Relaxed structures: CsHgInCl6

In CsHgInCl6, every Cl atom was replaced by F, Br or I. Each began in the structure of CsHgInCl6, and the atoms and the lattice relaxed within its symmetry.

CsHgInCl6 (P312), relaxed in r2SCAN+D4 (our DFT code):
{"group": "P312", "cell": {"a": 6.753, "c": 7.756}, "sites": [["Cl", "6l", 0.3169, 0.0267, 0.6911], ["Cs", "1c", "1/3", "2/3", 0], ["Hg", "1f", "2/3", "1/3", 0.5], ["In", "1b", 0, 0, 0.5]]}

CsHgInCl6 (P312), relaxed in MS-B86bl (VASP):
{"group": "P312", "cell": {"a": 6.946, "c": 8.026}, "sites": [["Cl", "6l", 0.3157, 0.0351, 0.6861], ["Cs", "1c", "1/3", "2/3", 0], ["Hg", "1f", "2/3", "1/3", 0.5], ["In", "1b", 0, 0, 0.5]]}

CsHgInCl6 (P312), relaxed in LDA (CP2K):
{"group": "P312", "cell": {"a": 6.67, "c": 7.459}, "sites": [["Cl", "6l", 0.3184, 0.0309, 0.6986], ["Cs", "1c", "1/3", "2/3", 0], ["Hg", "1f", "2/3", "1/3", 0.5], ["In", "1b", 0, 0, 0.5]]}

CsHgInF6 (P312), relaxed in r2SCAN (our DFT code):
{"group": "P312", "cell": {"a": 5.966, "c": 6.285}, "sites": [["Cs", "1c", "1/3", "2/3", 0], ["F", "6l", 0.3053, 0.0348, 0.6866], ["Hg", "1f", "2/3", "1/3", 0.5], ["In", "1b", 0, 0, 0.5]]}

CsHgInF6 (P312), relaxed in MS-B86bl (VASP):
{"group": "P312", "cell": {"a": 6.074, "c": 6.556}, "sites": [["Cs", "1c", "1/3", "2/3", 0], ["F", "6l", 0.3047, 0.0375, 0.6822], ["Hg", "1f", "2/3", "1/3", 0.5], ["In", "1b", 0, 0, 0.5]]}

CsHgInF6 (P312), relaxed in LDA (CP2K):
{"group": "P312", "cell": {"a": 5.901, "c": 6.02}, "sites": [["Cs", "1c", "1/3", "2/3", 0], ["F", "6l", 0.3071, 0.0345, 0.6949], ["Hg", "1f", "2/3", "1/3", 0.5], ["In", "1b", 0, 0, 0.5]]}

CsHgInBr6 (P312), relaxed in PBEsol (our DFT code):
{"group": "P312", "cell": {"a": 7.07, "c": 8.082}, "sites": [["Br", "6l", 0.3212, 0.028, 0.6947], ["Cs", "1c", "1/3", "2/3", 0], ["Hg", "1f", "2/3", "1/3", 0.5], ["In", "1b", 0, 0, 0.5]]}

CsHgInBr6 (P312), relaxed in MS-B86bl (VASP):
{"group": "P312", "cell": {"a": 7.301, "c": 8.457}, "sites": [["Br", "6l", 0.319, 0.0344, 0.688], ["Cs", "1c", "1/3", "2/3", 0], ["Hg", "1f", "2/3", "1/3", 0.5], ["In", "1b", 0, 0, 0.5]]}

CsHgInBr6 (P312), relaxed in LDA (CP2K):
{"group": "P312", "cell": {"a": 6.978, "c": 7.927}, "sites": [["Br", "6l", 0.3215, 0.0253, 0.698], ["Cs", "1c", "1/3", "2/3", 0], ["Hg", "1f", "2/3", "1/3", 0.5], ["In", "1b", 0, 0, 0.5]]}

CsHgInI6 (P312), unstable to distortion according to a learned potential, relaxed in PBEsol (our DFT code):
{"group": "P312", "cell": {"a": 7.529, "c": 8.736}, "sites": [["Cs", "1c", "1/3", "2/3", 0], ["Hg", "1f", "2/3", "1/3", 0.5], ["I", "6l", 0.3253, 0.0227, 0.6945], ["In", "1b", 0, 0, 0.5]]}

CsHgInI6 (P312), unstable to distortion according to a learned potential, relaxed in r2SCAN+D4 (our DFT code):
{"group": "P312", "cell": {"a": 7.606, "c": 8.723}, "sites": [["Cs", "1c", "1/3", "2/3", 0], ["Hg", "1f", "2/3", "1/3", 0.5], ["I", "6l", 0.3241, 0.0231, 0.6964], ["In", "1b", 0, 0, 0.5]]}

CsHgInI6 (P312), unstable to distortion according to a learned potential, relaxed in MS-B86bl (VASP):
{"group": "P312", "cell": {"a": 7.833, "c": 9.092}, "sites": [["Cs", "1c", "1/3", "2/3", 0], ["Hg", "1f", "2/3", "1/3", 0.5], ["I", "6l", 0.3236, 0.0337, 0.6889], ["In", "1b", 0, 0, 0.5]]}

CsHgInI6 (P312), unstable to distortion according to a learned potential, relaxed in LDA (CP2K):
{"group": "P312", "cell": {"a": 7.478, "c": 8.478}, "sites": [["Cs", "1c", "1/3", "2/3", 0], ["Hg", "1f", "2/3", "1/3", 0.5], ["I", "6l", 0.3257, 0.0237, 0.7004], ["In", "1b", 0, 0, 0.5]]}

CsHgInBr6 (P312), held on the lattice of CsHgInCl6, relaxed in r2SCAN (our DFT code):
{"group": "P312", "cell": {"a": 6.782, "c": 7.828}, "sites": [["Br", "6l", 0.3216, 0.0203, 0.7053], ["Cs", "1c", "1/3", "2/3", 0], ["Hg", "1f", "2/3", "1/3", 0.5], ["In", "1b", 0, 0, 0.5]]}

CsHgInBr6 (P312), held on the lattice of CsHgInCl6, relaxed in PBEsol (our DFT code):
{"group": "P312", "cell": {"a": 6.751, "c": 7.665}, "sites": [["Br", "6l", 0.3227, 0.024, 0.7096], ["Cs", "1c", "1/3", "2/3", 0], ["Hg", "1f", "2/3", "1/3", 0.5], ["In", "1b", 0, 0, 0.5]]}

CsHgInBr6 (P312), held on the lattice of CsHgInCl6, relaxed in MS-B86bl (VASP):
{"group": "P312", "cell": {"a": 6.947, "c": 8.027}, "sites": [["Br", "6l", 0.3209, 0.026, 0.7009], ["Cs", "1c", "1/3", "2/3", 0], ["Hg", "1f", "2/3", "1/3", 0.5], ["In", "1b", 0, 0, 0.5]]}

CsHgInBr6 (P312), held on the lattice of CsHgInCl6, relaxed in LDA (CP2K):
{"group": "P312", "cell": {"a": 6.67, "c": 7.457}, "sites": [["Br", "6l", 0.3233, 0.03, 0.7177], ["Cs", "1c", "1/3", "2/3", 0], ["Hg", "1f", "2/3", "1/3", 0.5], ["In", "1b", 0, 0, 0.5]]}
